HfMo2Ti2S5Se5 (Cm)

HfMo2Ti2S5Se5 was modelled from Hf3Ti2S5Se5 (Cm; itself made from HfS2 by substitution) by replacing 66.7% of the Hf by Mo in an ordered pattern.

r2SCAN+rVV10: meta-GGA DFT, gave the structure
HSE06: hybrid DFT, at the r2SCAN+rVV10 geometry

Computing times, on virtual CPUs of a shared AMD EPYC server
Method | k-points | One run
r2SCAN+rVV10 | 9×9×2 | 2.3 min on 8 CPUs
HSE06 | 9×9×2 | 4.5 min on 16 CPUs
PBEsol+DMFT (w2dynamics) | 10×10×2 | not given
One run is the wall time to compute the 15-atom cell from scratch, at fixed geometry with those k-points, plus any analysis of its bands, orbitals and charges, which differs between methods. DMFT's k-points and times are for primitive cells, which can have fewer atoms, and one run covers its bands and all the iterations of its loop.

A machine-learned potential finds that this structure, once disturbed, distorts and gains at least 27 meV per atom. r2SCAN+rVV10 tends to overstate a metal's moments. The formation energy's elemental references include the S8 molecule. HSE06 tends to make a metal's bands too wide and its moments too large, so a GGA is often nearer to measurement. The density of states is a broadened average over interpolated bands, and can be 20% or more from the value at the Fermi level itself. The spins were started parallel, and another order may lie lower.

The crystal is monoclinic (Cm). Its primitive cell in extended XYZ format, in Å:
15
Lattice="0 0 -3.4506 0.1352 -6.835 1.7253 -13.4745 -0.2812 0" pbc="T T T"
S -10.429 -3.391 0
S -10.761 -6.733 -1.725
S -7.764 -4.587 -1.725
S -8.252 -1.188 -1.725
S -5.104 -5.923 0
Ti -8.101 -2.897 0
Ti -5.386 -4.262 -1.725
Se -5.574 -2.378 0
Se -2.554 -0.543 0
Se -2.9 -3.624 -1.725
Se -13.171 -2.231 -1.725
Se -0.14 -4.908 0
Hf -13.244 -7.112 -1.725
Mo -10.614 -1.642 -1.725
Mo -2.72 -5.51 0

Property | Method and value
Formation energy (eV/atom) | r2SCAN+rVV10 gives −1.126
Spin moment per atom (μB) | r2SCAN+rVV10 gives 0.23, HSE06 gives 0.26
Volume per atom (Å³) | r2SCAN+rVV10 gives 21.20
Density of states within 0.4 eV of E_F (states/eV per atom) | r2SCAN+rVV10 gives 0.38, HSE06 gives 0.19

It has no band gap in r2SCAN+rVV10, and the states at the Fermi level are mainly Mo d and Se p. It has none in HSE06 either. rVV10 in a DFT program disagrees on the density of states within 0.4 eV of E_F, giving 0.57 states/eV per atom. Dynamical mean-field theory (PBEsol+DMFT in w2dynamics; U = 3.2 eV and J = 0.53 eV on Mo d; U = 3.7 eV and J = 0.57 eV on Ti d; a static U of 3 eV on S p and 3 eV on Se p) describes the paramagnet at 600 K. Such results depend on U and J, and some true Mott insulators stay metals. The paramagnet is a metal whose quasiparticles are damped, so its mass enhancement is rough. It has a mass enhancement of 1.4 and unscreened d moments of up to 0.7 μB.